Relaxed structures: CdZnSnO4

One point defect at a time was put into CdZnSnO4: Zn vacancy; Sn vacancy. The perfect cell has 28 atoms. Its lattice was held, and the atoms relaxed.

A neutral Zn vacancy in CdZnSnO4 (Pmma), 28-atom cell, spin-polarized, relaxed in PBEsol (VASP):
{"group": "Cmm2", "cell": {"a": 6.536, "b": 12.336, "c": 8.95}, "sites": [["Cd", "4e", 0, 0.1257, 0.4999], ["Cd", "4e", 0, 0.3768, 0.5067], ["O", "4c", 0.25, 0.25, 0.0075], ["O", "4c", 0.25, 0.25, 0.5416], ["O", "4d", 0.244, 0, 0.9953], ["O", "4d", 0.2494, 0, 0.4517], ["O", "4e", 0, 0.113, 0.2383], ["O", "4e", 0, 0.1344, 0.7611], ["O", "4e", 0, 0.3525, 0.7578], ["O", "4e", 0, 0.3882, 0.2399], ["Sn", "4c", 0.25, 0.25, 0.7815], ["Sn", "4d", 0.2498, 0.5, 0.2174], ["Zn", "2a", 0, 0, 0.8789], ["Zn", "4e", 0, 0.2519, 0.1205]]}

A neutral Sn vacancy in CdZnSnO4 (Pmma), 28-atom cell, spin-polarized, relaxed in PBEsol (VASP):
{"group": "Cmm2", "cell": {"a": 6.536, "b": 12.336, "c": 8.95}, "sites": [["Cd", "8f", 0.2461, 0.3762, 0.4927], ["O", "2a", 0, 0, 0.4599], ["O", "2a", 0, 0, 0.9883], ["O", "2b", 0, 0.5, 0.5053], ["O", "2b", 0, 0.5, 0.9811], ["O", "4e", 0, 0.251, 0.5455], ["O", "4e", 0, 0.2703, 0.0018], ["O", "8f", 0.1965, 0.1286, 0.2457], ["O", "8f", 0.244, 0.1393, 0.7619], ["Sn", "2a", 0, 0, 0.2131], ["Sn", "4e", 0, 0.2528, 0.7789], ["Zn", "4c", 0.25, 0.25, 0.1153], ["Zn", "4d", 0.2492, 0, 0.8761]]}
